Computed properties of MgPb3TeSe3 (Pm)

This crystal was modelled from MgCd3SSe3 (Cm; itself made from CdSe by substitution) by replacing S by Te, then replacing Cd by Pb.

Method
PBEsol: plane-wave DFT (VASP), gave the structure
HSE06: hybrid DFT (VASP), at the PBEsol geometry
PET-OMAD-S: machine-learned potential, relaxed for itself

Computing times, on virtual CPUs of a shared Intel Xeon server
Method | k-points | One run
PBEsol (VASP) | 6×4×6 | 4.4 min on 2 CPUs
r2SCAN (VASP) | 6×4×6 | 5.6 min on 6 CPUs
mBEEF (VASP) | 6×4×6 | 6.4 min on 6 CPUs
HSE06 (VASP) | 3×2×3 | 2.4 min on 12 CPUs
PET-OMAD-S | n/a | under 1 s on 1 CPU
One run is the wall time to compute the 8-atom cell from scratch, at fixed geometry with those k-points, plus any analysis of its bands, orbitals and charges, which differs between methods.

The cell's proportions changed by 73% as it relaxed. Spin-orbit coupling is left out of the properties listed below, though the crystal holds Pb and Te.

Properties
Property | PBEsol | HSE06 | PET-OMAD-S
Band gap (eV) | 0.18 | 0.66 | n/a
Formation energy (eV/atom) | −0.618 | n/a | −0.615
Volume per atom (Å³) | 27.83 | n/a | 27.99
Bulk modulus (GPa) | n/a | n/a | 37

Stability
At 0 K, PET-OMAD-S finds no imaginary vibration in a supercell of 64 atoms.

Structure
{"space_group": "Pm (No. 6)", "abc_angstrom": [7.452, 4.255, 7.464], "angles": [90, 109.85, 90], "sites": [["Mg", "1b", 0.8342, 0.5, 0.8796], ["Te", "1a", 0.0717, 0, 0.1382], ["Se", "1a", 0.6185, 0, 0.6846], ["Se", "1b", 0.5989, 0.5, 0.1504], ["Se", "1b", 0.0799, 0.5, 0.6693], ["Pb", "1a", 0.3513, 0, 0.9041], ["Pb", "1a", 0.842, 0, 0.4168], ["Pb", "1b", 0.3552, 0.5, 0.4053]]}

Mg has 4 Se at 2.76 to 3.09 and 2 Te at 3.01 Å.